Orthorhombic SnPb2TeO4Br2 from first principles

SnPb2TeO4Br2 was built from Pb3TeO4Br2 (Amm2) by replacing 33.3% of the Pb by Sn in an ordered pattern.

How was it computed?
We optimised the atoms and lattice with plane-wave HSE06 in our DFT code, keeping the symmetry. For comparison we relaxed it with r2SCAN (our DFT code) and the machine-learned potential MACE-MPA-0.

Computing times, on virtual CPUs of a shared AMD EPYC server
Method | k-points | One run
HSE06 (our DFT code) | 4×5×5 | 73 s on 2 CPUs
HSE06 (VASP) | 3×3×3 | not given
r2SCAN (our DFT code) | 4×5×5 | 56 s on 1 CPU
MS2 (VASP) | 4×5×5 | not given
MS0 (VASP) | 4×5×5 | not given
B3PW91 (VASP) | 2×3×3 | not given
MACE-MPA-0 | n/a | under 1 s on 1 CPU
One run is the wall time to compute the 10-atom cell from scratch, at fixed geometry with those k-points, plus any analysis of its bands, orbitals and charges, which differs between methods. Semilocal runs correct the energies, forces and stresses of HSE06 (VASP) for a coarse k-mesh, and a single run's time leaves them out.

Spin-orbit coupling is left out of the properties listed below, though the crystal holds Pb and Te. The formation energy's elemental references include the Br2 molecule.

Where are the atoms?
The crystal is orthorhombic (Amm2). Its primitive cell in extended XYZ format, in Å:
10
Lattice="5.5452 0 0 0 2.8368 6.5034 0 -2.8368 6.5034" pbc="T T T"
O 4.075 -1.568 7.831
O 1.47 1.568 7.831
O 1.47 -1.568 7.831
O 4.075 1.568 7.831
Br 0 0 4.481
Br 2.773 0 10.871
Te 2.773 0 2.145
Sn 0 0 0.182
Pb 0 0 9.354
Pb 2.773 0 6.434

What does the calculation predict?
Band gap (eV): HSE06 gives 2.26, r2SCAN gives 1.74
Formation energy (eV/atom): HSE06 gives −1.115, r2SCAN gives −1.280, MACE-MPA-0 gives −1.295
Volume per atom (Å³): HSE06 gives 20.46, r2SCAN gives 20.36, MACE-MPA-0 gives 21.04
Bulk modulus (GPa): MACE-MPA-0 gives 46
Harmonic-mean electron mass (m_e): HSE06 gives 0.325, r2SCAN gives 0.343
Harmonic-mean hole mass (m_e): HSE06 gives 1.13, r2SCAN gives 1.20

In HSE06 the gap is indirect; the conduction edge is mainly Pb p and Te p.

What is known of its stability?
At 0 K, PBEsol in our DFT code finds no imaginary vibration at the zone centre.